Relaxed structures: ScNbSe4

In ScNbSe4, every Sc atom was replaced by Y, Lu or Bi. Each began in the structure of ScNbSe4, and the atoms and the lattice relaxed within its symmetry.

YNbSe4 (P-6m2), held on the lattice of ScNbSe4, relaxed in PBE+D3(BJ):
{"group": "P-6m2", "cell": {"a": 3.461, "c": 12.864}, "sites": [["Nb", "1c", "1/3", "2/3", 0], ["Se", "2h", "1/3", "2/3", 0.3482], ["Se", "2i", "2/3", "1/3", 0.1294], ["Y", "1f", "2/3", "1/3", 0.5]]}
